Relaxed structures: GeSiCSn

In GeSiCSn, every Si atom was replaced by Zr, Hf, Ta or Pb. Each began in the structure of GeSiCSn, and the atoms and the lattice relaxed within its symmetry.

GeSiCSn (P3m1), unstable to distortion according to a learned potential, relaxed in rev-vdW-DF2 (VASP):
{"group": "P3m1", "cell": {"a": 3.361, "c": 15.25}, "sites": [["C", "1a", 0, 0, 0.203], ["C", "1c", "2/3", "1/3", 0.0001], ["Ge", "1b", "1/3", "2/3", 0.8073], ["Ge", "1c", "2/3", "1/3", 0.5571], ["Si", "1b", "1/3", "2/3", 0.9667], ["Si", "1c", "2/3", "1/3", 0.7184], ["Sn", "1a", 0, 0, 0.3492], ["Sn", "1c", "2/3", "1/3", 0.1501]]}

GeHfCSn (P3m1), unstable to distortion according to a learned potential, relaxed in rev-vdW-DF2 (VASP):
{"group": "P3m1", "cell": {"a": 3.457, "c": 15.433}, "sites": [["C", "1a", 0, 0, 0.226], ["C", "1c", "2/3", "1/3", 0.0321], ["Ge", "1b", "1/3", "2/3", 0.8048], ["Ge", "1c", "2/3", "1/3", 0.4977], ["Hf", "1b", "1/3", "2/3", 0.9804], ["Hf", "1c", "2/3", "1/3", 0.6694], ["Sn", "1a", 0, 0, 0.368], ["Sn", "1c", "2/3", "1/3", 0.1737]]}

GeTaCSn (P3m1), unstable to distortion according to a learned potential, relaxed in rev-vdW-DF2 (VASP):
{"group": "P3m1", "cell": {"a": 3.282, "c": 16.375}, "sites": [["C", "1a", 0, 0, 0.2129], ["C", "1c", "2/3", "1/3", 0.0234], ["Ge", "1b", "1/3", "2/3", 0.8122], ["Ge", "1c", "2/3", "1/3", 0.5326], ["Sn", "1a", 0, 0, 0.3491], ["Sn", "1c", "2/3", "1/3", 0.1609], ["Ta", "1b", "1/3", "2/3", 0.9718], ["Ta", "1c", "2/3", "1/3", 0.689]]}

GePbCSn (P3m1), unstable to distortion according to a learned potential, relaxed in rev-vdW-DF2 (VASP):
{"group": "P3m1", "cell": {"a": 3.639, "c": 16.137}, "sites": [["C", "1a", 0, 0, 0.2242], ["C", "1c", "2/3", "1/3", 0.0446], ["Ge", "1b", "1/3", "2/3", 0.8135], ["Ge", "1c", "2/3", "1/3", 0.4684], ["Pb", "1b", "1/3", "2/3", 0.989], ["Pb", "1c", "2/3", "1/3", 0.6739], ["Sn", "1a", 0, 0, 0.36], ["Sn", "1c", "2/3", "1/3", 0.1784]]}
